Relaxed structures: Pt5SSe4Te5

In Pt5SSe4Te5, one Se atom in 12 (site 4 of 4) was replaced by P or Br. All runs used one cell of 45 atoms, in which the atoms and the lattice relaxed.

Pt5SSe4Te5 (P3m1), relaxed in r2SCAN+D3(BJ):
{"group": "P3m1", "cell": {"a": 3.883, "c": 25.649}, "sites": [["Pt", "1c", "2/3", "1/3", 0.0116], ["Pt", "1c", "2/3", "1/3", 0.2017], ["Pt", "1c", "2/3", "1/3", 0.3885], ["Pt", "1c", "2/3", "1/3", 0.5891], ["Pt", "1c", "2/3", "1/3", 0.8093], ["S", "1a", 0, 0, 0.1592], ["Se", "1a", 0, 0, 0.3407], ["Se", "1b", "1/3", "2/3", 0.2487], ["Se", "1b", "1/3", "2/3", 0.436], ["Se", "1b", "1/3", "2/3", 0.859], ["Te", "1a", 0, 0, 0.533], ["Te", "1a", 0, 0, 0.7549], ["Te", "1a", 0, 0, 0.9559], ["Te", "1b", "1/3", "2/3", 0.0674], ["Te", "1b", "1/3", "2/3", 0.6451]]}

Pt5SSe4Te5 (P3m1), relaxed in rVV10:
{"group": "P3m1", "cell": {"a": 3.966, "c": 26.103}, "sites": [["Pt", "1b", "1/3", "2/3", 0.0114], ["Pt", "1b", "1/3", "2/3", 0.202], ["Pt", "1b", "1/3", "2/3", 0.3885], ["Pt", "1b", "1/3", "2/3", 0.5896], ["Pt", "1b", "1/3", "2/3", 0.8087], ["S", "1a", 0, 0, 0.1593], ["Se", "1a", 0, 0, 0.3403], ["Se", "1c", "2/3", "1/3", 0.2493], ["Se", "1c", "2/3", "1/3", 0.4363], ["Se", "1c", "2/3", "1/3", 0.8587], ["Te", "1a", 0, 0, 0.5332], ["Te", "1a", 0, 0, 0.7541], ["Te", "1a", 0, 0, 0.9552], ["Te", "1c", "2/3", "1/3", 0.0675], ["Te", "1c", "2/3", "1/3", 0.6459]]}

Pt5SSe4Te5 (P3m1), relaxed in HSE06+D3(BJ):
{"group": "P3m1", "cell": {"a": 3.853, "c": 24.044}, "sites": [["Pt", "1c", "2/3", "1/3", 0.1927], ["Pt", "1c", "2/3", "1/3", 0.409], ["Pt", "1c", "2/3", "1/3", 0.6105], ["Pt", "1c", "2/3", "1/3", 0.7979], ["Pt", "1c", "2/3", "1/3", 0.9895], ["S", "1a", 0, 0, 0.8421], ["Se", "1a", 0, 0, 0.6607], ["Se", "1b", "1/3", "2/3", 0.1411], ["Se", "1b", "1/3", "2/3", 0.5609], ["Se", "1b", "1/3", "2/3", 0.7486], ["Te", "1a", 0, 0, 0.0477], ["Te", "1a", 0, 0, 0.2497], ["Te", "1a", 0, 0, 0.468], ["Te", "1b", "1/3", "2/3", 0.3507], ["Te", "1b", "1/3", "2/3", 0.931]]}

P substituting for Se (site 4 of 4) in Pt5SSe4Te5 (P3m1), 1 in 12, relaxed in r2SCAN+D3(BJ):
{"group": "P31m", "cell": {"a": 6.718, "c": 25.482}, "sites": [["P", "1a", 0, 0, 0.1456], ["Pt", "3c", 0, 0.3267, 0.188], ["Pt", "3c", 0, 0.3332, 0.4075], ["Pt", "3c", 0, 0.3333, 0.8], ["Pt", "3c", 0, 0.3333, 0.6113], ["Pt", "3c", 0, 0.3342, 0.9916], ["S", "3c", 0, 0.6665, 0.8427], ["Se", "1a", 0, 0, 0.5634], ["Se", "1a", 0, 0, 0.7527], ["Se", "2b", "1/3", "2/3", 0.1387], ["Se", "2b", "1/3", "2/3", 0.5635], ["Se", "2b", "1/3", "2/3", 0.7526], ["Se", "3c", 0, 0.6666, 0.6595], ["Te", "1a", 0, 0, 0.3515], ["Te", "1a", 0, 0, 0.9356], ["Te", "2b", "1/3", "2/3", 0.3512], ["Te", "2b", "1/3", "2/3", 0.9353], ["Te", "3c", 0, 0.6671, 0.4641], ["Te", "3c", 0, 0.6695, 0.2433], ["Te", "3c", 0, 0.6699, 0.0481]]}

P substituting for Se (site 4 of 4) in Pt5SSe4Te5 (P3m1), 1 in 12, relaxed in rVV10:
{"group": "P31m", "cell": {"a": 6.86, "c": 26.026}, "sites": [["P", "1a", 0, 0, 0.1472], ["Pt", "3c", 0, 0.3253, 0.189], ["Pt", "3c", 0, 0.3331, 0.4085], ["Pt", "3c", 0, 0.3333, 0.799], ["Pt", "3c", 0, 0.3333, 0.6112], ["Pt", "3c", 0, 0.3342, 0.9906], ["S", "3c", 0, 0.6665, 0.8418], ["Se", "1a", 0, 0, 0.5632], ["Se", "1a", 0, 0, 0.7515], ["Se", "2b", "1/3", "2/3", 0.1393], ["Se", "2b", "1/3", "2/3", 0.5633], ["Se", "2b", "1/3", "2/3", 0.7514], ["Se", "3c", 0, 0.6666, 0.6597], ["Te", "1a", 0, 0, 0.3522], ["Te", "1a", 0, 0, 0.9346], ["Te", "2b", "1/3", "2/3", 0.3521], ["Te", "2b", "1/3", "2/3", 0.9342], ["Te", "3c", 0, 0.667, 0.4652], ["Te", "3c", 0, 0.6686, 0.2445], ["Te", "3c", 0, 0.6692, 0.0473]]}

P substituting for Se (site 4 of 4) in Pt5SSe4Te5 (P3m1), 1 in 12, relaxed in HSE06+D3(BJ):
{"group": "P31m", "cell": {"a": 6.661, "c": 23.925}, "sites": [["P", "1a", 0, 0, 0.1447], ["Pt", "3c", 0, 0.3279, 0.1904], ["Pt", "3c", 0, 0.3333, 0.799], ["Pt", "3c", 0, 0.3333, 0.6102], ["Pt", "3c", 0, 0.3334, 0.4071], ["Pt", "3c", 0, 0.3346, 0.9917], ["S", "3c", 0, 0.6667, 0.8436], ["Se", "1a", 0, 0, 0.5603], ["Se", "1a", 0, 0, 0.7494], ["Se", "2b", "1/3", "2/3", 0.1391], ["Se", "2b", "1/3", "2/3", 0.5603], ["Se", "2b", "1/3", "2/3", 0.7494], ["Se", "3c", 0, 0.6668, 0.6608], ["Te", "1a", 0, 0, 0.3487], ["Te", "1a", 0, 0, 0.9331], ["Te", "2b", "1/3", "2/3", 0.3484], ["Te", "2b", "1/3", "2/3", 0.9328], ["Te", "3c", 0, 0.6673, 0.4665], ["Te", "3c", 0, 0.6691, 0.2478], ["Te", "3c", 0, 0.6713, 0.0508]]}

Br substituting for Se (site 4 of 4) in Pt5SSe4Te5 (P3m1), 1 in 12, relaxed in r2SCAN+D3(BJ):
{"group": "P31m", "cell": {"a": 6.721, "c": 26.009}, "sites": [["Br", "1a", 0, 0, 0.1384], ["Pt", "3c", 0, 0.3329, 0.9827], ["Pt", "3c", 0, 0.3335, 0.7961], ["Pt", "3c", 0, 0.3339, 0.6115], ["Pt", "3c", 0, 0.3346, 0.4127], ["Pt", "3c", 0, 0.3417, 0.198], ["S", "3c", 0, 0.6664, 0.838], ["Se", "1a", 0, 0, 0.5642], ["Se", "1a", 0, 0, 0.7495], ["Se", "2b", "1/3", "2/3", 0.1487], ["Se", "2b", "1/3", "2/3", 0.5647], ["Se", "2b", "1/3", "2/3", 0.7498], ["Se", "3c", 0, 0.6666, 0.6587], ["Te", "1a", 0, 0, 0.3557], ["Te", "1a", 0, 0, 0.9275], ["Te", "2b", "1/3", "2/3", 0.358], ["Te", "2b", "1/3", "2/3", 0.9282], ["Te", "3c", 0, 0.6636, 0.0381], ["Te", "3c", 0, 0.668, 0.4681], ["Te", "3c", 0, 0.6749, 0.2514]]}

Br substituting for Se (site 4 of 4) in Pt5SSe4Te5 (P3m1), 1 in 12, relaxed in rVV10:
{"group": "P31m", "cell": {"a": 6.87, "c": 26.324}, "sites": [["Br", "1a", 0, 0, 0.1358], ["Pt", "3c", 0, 0.3329, 0.9853], ["Pt", "3c", 0, 0.3335, 0.7967], ["Pt", "3c", 0, 0.3338, 0.6115], ["Pt", "3c", 0, 0.3348, 0.4119], ["Pt", "3c", 0, 0.3422, 0.1958], ["S", "3c", 0, 0.6665, 0.839], ["Se", "1a", 0, 0, 0.5638], ["Se", "1a", 0, 0, 0.7496], ["Se", "2b", "1/3", "2/3", 0.146], ["Se", "2b", "1/3", "2/3", 0.5641], ["Se", "2b", "1/3", "2/3", 0.7499], ["Se", "3c", 0, 0.6667, 0.6592], ["Te", "1a", 0, 0, 0.3548], ["Te", "1a", 0, 0, 0.9293], ["Te", "2b", "1/3", "2/3", 0.3565], ["Te", "2b", "1/3", "2/3", 0.9301], ["Te", "3c", 0, 0.663, 0.041], ["Te", "3c", 0, 0.6682, 0.4678], ["Te", "3c", 0, 0.6755, 0.2498]]}

Br substituting for Se (site 4 of 4) in Pt5SSe4Te5 (P3m1), 1 in 12, relaxed in HSE06+D3(BJ):
{"group": "P31m", "cell": {"a": 6.675, "c": 24.299}, "sites": [["Br", "1a", 0, 0, 0.1374], ["Pt", "3c", 0, 0.3326, 0.9861], ["Pt", "3c", 0, 0.3338, 0.7963], ["Pt", "3c", 0, 0.3342, 0.6105], ["Pt", "3c", 0, 0.3352, 0.411], ["Pt", "3c", 0, 0.3417, 0.1967], ["S", "3c", 0, 0.667, 0.84], ["Se", "1a", 0, 0, 0.5611], ["Se", "1a", 0, 0, 0.7473], ["Se", "2b", "1/3", "2/3", 0.1452], ["Se", "2b", "1/3", "2/3", 0.5615], ["Se", "2b", "1/3", "2/3", 0.7478], ["Se", "3c", 0, 0.6676, 0.66], ["Te", "1a", 0, 0, 0.3517], ["Te", "1a", 0, 0, 0.9278], ["Te", "2b", "1/3", "2/3", 0.3535], ["Te", "2b", "1/3", "2/3", 0.9287], ["Te", "3c", 0, 0.6627, 0.0438], ["Te", "3c", 0, 0.6688, 0.4693], ["Te", "3c", 0, 0.6748, 0.2534]]}
